Tetragonal Mg2Sn5 from first principles

The starting structure is a calculated one from the Alexandria database (agm005531873).

How was it computed?
PBEsol: plane-wave DFT (our DFT code), gave the structure
HSE06: hybrid DFT (our DFT code), at the PBEsol geometry
PET-MAD-S 1.6: machine-learned potential, relaxed for itself
r2SCAN: meta-GGA DFT (VASP), at the PBEsol geometry

Computing times, on virtual CPUs of a shared AMD EPYC server
Method | k-points | One run
PBEsol (our DFT code) | 3×3×9 | 34 s on 1 CPU
r2SCAN (VASP) | 3×3×9 | not given
OFR2 (VASP) | 3×3×9 | not given
HSE06 (our DFT code) | 3×3×9 | 55 s on 8 CPUs
PET-MAD-S 1.6 | n/a | under 1 s on 1 CPU
One run is the wall time to compute the 14-atom cell from scratch, at fixed geometry with those k-points, plus any analysis of its bands, orbitals and charges, which differs between methods.

PBEsol: This metal's shear constants change too much with the k-mesh or smearing to give. HSE06 tends to make a metal's bands too wide and its moments too large, so a GGA is often nearer to measurement. The density of states is a broadened average over interpolated bands, and can be 20% or more from the value at the Fermi level itself.

Where are the atoms?
The crystal is tetragonal, P4/mbm (No. 127), with a = 10.393 Å, c = 3.238 Å. Its sites are Mg 4g (0.3228, 0.1772, 0); Sn 2c (0, 1/2, 1/2), 8j (0.0670, 0.2027, 1/2).

What does the calculation predict?
Property | Method and value
Formation energy (eV/atom) | PBEsol gives −0.107, PET-MAD-S 1.6 gives −0.014
Volume per atom (Å³) | PBEsol gives 24.98, PET-MAD-S 1.6 gives 25.13
Bulk modulus (GPa) | PBEsol gives 50, PET-MAD-S 1.6 gives 47
Density of states within 0.4 eV of E_F (states/eV per atom) | PBEsol gives 0.46, HSE06 gives 0.40, r2SCAN gives 0.42
Highest phonon at Γ (cm⁻¹) | PBEsol gives 205, PET-MAD-S 1.6 gives 217

It has no band gap in PBEsol, and the states at the Fermi level are mainly Sn p. It has none in HSE06 either. With 4×4×12 k-points in place of 3×3×9, PBEsol gives a density of states within 0.4 eV of E_F of 0.41 states/eV per atom.

What is known of its stability?
At 0 K, PET-MAD-S 1.6 finds no imaginary vibration in a supercell of 56 atoms.